Magnetic moments of SmNi6Sn6 (P6/mmm)

The starting structure is that of TmMn6Sn6 (P6/mmm), with Tm replaced by Sm, and Mn replaced by Ni.

Method
VASP relaxed the atoms and the lattice in PBE, with PBE PAW potentials (Ni_pv, Sn_d, Sm_3), a 520 eV cutoff, Gaussian smearing of 0.1 eV and 6×6×3 k-points along the computed cell's own vectors. The spins are collinear and spin–orbit coupling is left out, so no moment has an orbital part. An atom's moment is the part within a sphere round it, so the atoms' moments needn't add up to the cell's.

Computing times, on virtual CPUs of a shared Intel Xeon server
Method | k-points | Work | Runs | Total CPU time
PBE (VASP) | 6×6×3 | 1 cell of 13 atoms, relaxed | 5 | 4.4 h
A total includes any relaxation, mostly from another method's geometry, and further runs for band edges, spin states, other properties or references, whose cells and meshes can differ.

The 4f electrons of Sm are frozen in the core, as in Sm³⁺, so no computed moment includes theirs. By Hund's rules the free ion has 0.71 μB, from spin and orbit together, and a crystal's field can lower that. The PBE formation energy is against the pure elements, each relaxed by the same method, and has no fitted corrections. In a test on known compounds, such values lay typically 0.05 eV per atom from measured enthalpies, and over 0.18 in one case of ten. It doesn't show whether the crystal is stable against other compounds.

Structure
The crystal is hexagonal, P6/mmm (No. 191), with a = 5.463 Å, c = 8.658 Å. These and the sites are of the conventional cell, and the computed one has 13 atoms.

Element | Site | Position | Spin moment in PBE, without the 4f electrons of Sm (μB)
Ni | 6i | 0, 1/2, 0.2481 | 0.00
Sn | 2d | 1/3, 2/3, 1/2 | 0.00
Sn | 2e | 0, 0, 0.3377 | 0.00
Sn | 2c | 1/3, 2/3, 0 | 0.00
Sm | 1a | 0, 0, 0 | 0.00

Results
Property | Method and value
Net spin moment of the 13-atom cell, without the 4f electrons of Sm | PBE gives 0.00 μB
Formation energy | PBE gives −0.282 eV/atom
Volume | PBE gives 17.22 Å³ per atom

In PBE the state given has no atom with a moment of 0.1 μB or more, and no gap or one of under 0.1 eV. Its spins started with sizes of 1.5 μB on Ni. The crystal was first relaxed from a start with parallel spins, and two other patterns of signs were then tried at that geometry. Both ended with much the same moments as the first. An order that wasn't tried may lie lower. The relaxation kept the symmetry of the atoms and their starting spins. Any distortions of under 0.02 Å were then averaged out.